Relaxed structures: Sc4PdNi2Ag

One point defect at a time was put into Sc4PdNi2Ag: Ni vacancy; Sc-on-Pd antisite. The perfect cell has 32 atoms. Its lattice was held, and the atoms relaxed.

Sc4PdNi2Ag (R-3m), relaxed in r2SCAN:
{"group": "R-3m", "cell": {"a": 4.605, "c": 22.594}, "sites": [["Ag", "3b", 0, 0, 0.5], ["Ni", "6c", 0, 0, 0.2508], ["Pd", "3a", 0, 0, 0], ["Sc", "6c", 0, 0, 0.1225], ["Sc", "6c", 0, 0, 0.3729]]}

Sc4PdNi2Ag (R-3m), relaxed in PBEsol:
{"group": "R-3m", "cell": {"a": 4.567, "c": 22.4}, "sites": [["Ag", "3b", 0, 0, 0.5], ["Ni", "6c", 0, 0, 0.2506], ["Pd", "3a", 0, 0, 0], ["Sc", "6c", 0, 0, 0.1225], ["Sc", "6c", 0, 0, 0.3729]]}

Sc4PdNi2Ag (R-3m), relaxed in r2SCAN+rVV10:
{"group": "R-3m", "cell": {"a": 4.588, "c": 22.508}, "sites": [["Ag", "3b", 0, 0, 0.5], ["Ni", "6c", 0, 0, 0.2507], ["Pd", "3a", 0, 0, 0], ["Sc", "6c", 0, 0, 0.1226], ["Sc", "6c", 0, 0, 0.373]]}

A neutral Ni vacancy in Sc4PdNi2Ag (R-3m), 32-atom cell, relaxed in r2SCAN:
{"group": "R3m", "cell": {"a": 9.21, "c": 22.594}, "sites": [["Ag", "3a", 0, 0, 0.5002], ["Ag", "9b", 0.004, 0.502, 0.499], ["Ni", "3a", 0, 0, 0.752], ["Ni", "9b", 0.0023, 0.5011, 0.2508], ["Ni", "9b", 0.1671, 0.3342, 0.0818], ["Pd", "3a", 0, 0, 0.0002], ["Pd", "9b", 0.1686, 0.3372, 0.3343], ["Sc", "3a", 0, 0, 0.1213], ["Sc", "3a", 0, 0, 0.3722], ["Sc", "3a", 0, 0, 0.6267], ["Sc", "3a", 0, 0, 0.8778], ["Sc", "9b", 0.0001, 0.5001, 0.3729], ["Sc", "9b", 0.0015, 0.5008, 0.6272], ["Sc", "9b", 0.0023, 0.5012, 0.1227], ["Sc", "9b", 0.1667, 0.3335, 0.211]]}

A neutral Ni vacancy in Sc4PdNi2Ag (R-3m), 32-atom cell, relaxed in PBEsol:
{"group": "R3m", "cell": {"a": 9.135, "c": 22.4}, "sites": [["Ag", "3a", 0, 0, 0.5003], ["Ag", "9b", 0.0042, 0.5021, 0.4989], ["Ni", "3a", 0, 0, 0.7519], ["Ni", "9b", 0.0022, 0.5011, 0.2504], ["Ni", "9b", 0.167, 0.3339, 0.0821], ["Pd", "3a", 0, 0, 0.0003], ["Pd", "9b", 0.1686, 0.3372, 0.3343], ["Sc", "3a", 0, 0, 0.1215], ["Sc", "3a", 0, 0, 0.3721], ["Sc", "3a", 0, 0, 0.6266], ["Sc", "3a", 0, 0, 0.8779], ["Sc", "9b", 0.0004, 0.5002, 0.8777], ["Sc", "9b", 0.0013, 0.5006, 0.6272], ["Sc", "9b", 0.0025, 0.5012, 0.1227], ["Sc", "9b", 0.1667, 0.3334, 0.7061]]}

A neutral Ni vacancy in Sc4PdNi2Ag (R-3m), 32-atom cell, relaxed in r2SCAN+rVV10:
{"group": "R3m", "cell": {"a": 9.176, "c": 22.508}, "sites": [["Ag", "3a", 0, 0, 0.4997], ["Ag", "9b", 0.169, 0.3379, 0.8345], ["Ni", "3a", 0, 0, 0.248], ["Ni", "9b", 0.0008, 0.5004, 0.2515], ["Ni", "9b", 0.1678, 0.3355, 0.0826], ["Pd", "3a", 0, 0, 0.9998], ["Pd", "9b", 0.0042, 0.5021, 0.999], ["Sc", "3a", 0, 0, 0.1221], ["Sc", "3a", 0, 0, 0.3734], ["Sc", "3a", 0, 0, 0.6279], ["Sc", "3a", 0, 0, 0.8783], ["Sc", "9b", 0.0001, 0.5001, 0.6271], ["Sc", "9b", 0.167, 0.3339, 0.4557], ["Sc", "9b", 0.1671, 0.3342, 0.7062], ["Sc", "9b", 0.168, 0.336, 0.2105]]}

A neutral Sc-on-Pd antisite in Sc4PdNi2Ag (R-3m), 32-atom cell, relaxed in r2SCAN:
{"group": "R-3m", "cell": {"a": 9.21, "c": 22.594}, "sites": [["Ag", "3b", 0, 0, 0.5], ["Ag", "9d", 0, 0.5, 0.5], ["Ni", "6c", 0, 0, 0.2495], ["Ni", "18h", 0.0173, 0.5087, 0.7449], ["Pd", "9e", 0, 0.5, 0], ["Sc", "3a", 0, 0, 0], ["Sc", "6c", 0, 0, 0.1275], ["Sc", "6c", 0, 0, 0.3743], ["Sc", "18h", 0.0044, 0.5022, 0.1227], ["Sc", "18h", 0.0118, 0.5059, 0.3745]]}

A neutral Sc-on-Pd antisite in Sc4PdNi2Ag (R-3m), 32-atom cell, relaxed in PBEsol:
{"group": "R-3m", "cell": {"a": 9.135, "c": 22.4}, "sites": [["Ag", "3b", 0, 0, 0.5], ["Ag", "9d", 0, 0.5, 0.5], ["Ni", "6c", 0, 0, 0.2493], ["Ni", "18h", 0.0157, 0.5078, 0.7456], ["Pd", "9e", 0, 0.5, 0], ["Sc", "3a", 0, 0, 0], ["Sc", "6c", 0, 0, 0.1271], ["Sc", "6c", 0, 0, 0.3741], ["Sc", "18h", 0.0037, 0.5018, 0.1227], ["Sc", "18h", 0.0112, 0.5056, 0.3744]]}

A neutral Sc-on-Pd antisite in Sc4PdNi2Ag (R-3m), 32-atom cell, relaxed in r2SCAN+rVV10:
{"group": "R-3m", "cell": {"a": 9.176, "c": 22.508}, "sites": [["Ag", "3b", 0, 0, 0.5], ["Ag", "9d", 0, 0.5, 0.5], ["Ni", "6c", 0, 0, 0.2496], ["Ni", "18h", 0.0166, 0.5083, 0.7451], ["Pd", "9e", 0, 0.5, 0], ["Sc", "3a", 0, 0, 0], ["Sc", "6c", 0, 0, 0.1275], ["Sc", "6c", 0, 0, 0.3744], ["Sc", "18h", 0.0044, 0.5022, 0.1228], ["Sc", "18h", 0.0119, 0.5059, 0.3745]]}
